Relaxed structures: AuIn2

One point defect at a time was put into AuIn2: In vacancy (next to 5 Au and 8 In); In vacancy (next to 1 Au and 12 In); O interstitial. The perfect cell has 24 atoms. Its lattice was held, and the atoms relaxed.

AuIn2 (P4/nmm), relaxed in PBE (VASP):
{"group": "P4/nmm", "origin": 2, "cell": {"a": 3.542, "c": 11.466}, "sites": [["Au", "2c", 0.25, 0.25, 0.4306], ["In", "2c", 0.25, 0.25, 0.0999], ["In", "2c", 0.25, 0.25, 0.7038]]}

A neutral In vacancy (next to 5 Au and 8 In) in AuIn2 (P4/nmm), 24-atom cell, relaxed in PBE (VASP):
{"group": "I4mm", "cell": {"a": 7.083, "c": 22.932}, "sites": [["Au", "2a", 0, 0, 0.4148], ["Au", "2a", 0, 0, 0.9068], ["Au", "4b", 0, 0.5, 0.4047], ["Au", "8c", 0.2197, 0.2197, 0.3326], ["In", "2a", 0, 0, 0.0858], ["In", "2a", 0, 0, 0.5751], ["In", "2a", 0, 0, 0.7836], ["In", "4b", 0, 0.5, 0.075], ["In", "4b", 0, 0.5, 0.2725], ["In", "8c", 0.2455, 0.2455, 0.9742], ["In", "8c", 0.247, 0.247, 0.682]]}

A neutral In vacancy (next to 1 Au and 12 In) in AuIn2 (P4/nmm), 24-atom cell, relaxed in PBE (VASP):
{"group": "I4mm", "cell": {"a": 7.083, "c": 22.932}, "sites": [["Au", "2a", 0, 0, 0.0855], ["Au", "2a", 0, 0, 0.5903], ["Au", "4b", 0, 0.5, 0.091], ["Au", "8c", 0.2494, 0.2494, 0.1591], ["In", "2a", 0, 0, 0.2247], ["In", "2a", 0, 0, 0.7289], ["In", "2a", 0, 0, 0.9259], ["In", "4b", 0, 0.5, 0.2271], ["In", "4b", 0, 0.5, 0.4255], ["In", "8c", 0.2435, 0.2435, 0.3278], ["In", "8c", 0.2451, 0.2451, 0.5211]]}

A neutral O interstitial in AuIn2 (P4/nmm), 24-atom cell, relaxed in PBE (VASP):
25
Lattice="5.0085 5.0085 0 -5.0085 5.0085 0 0 -5.0085 11.4662" pbc="T T T"
In -0.014 3.742 1.139
In 0.051 8.816 1.139
In -2.542 6.223 1.152
In 2.596 6.353 1.352
In 2.524 3.78 3.315
In 0.023 6.28 3.315
In 0.026 1.273 3.509
In -2.483 3.783 3.509
Au 2.603 1.351 4.784
Au -2.573 1.184 4.913
Au -0.032 -1.285 4.994
Au 0.075 3.831 4.997
Au -0.168 1.275 6.554
Au -2.481 3.588 6.554
Au 2.529 3.864 6.652
Au 0.107 6.285 6.652
In 2.448 1.196 7.59
In 0.038 -1.214 8.128
In -0.003 3.754 8.125
In -2.492 1.264 8.338
O 2.526 1.274 9.722
In -0.113 -3.749 10.311
In -2.496 -1.365 10.311
In 2.512 -1.136 10.435
In 0.116 1.26 10.435
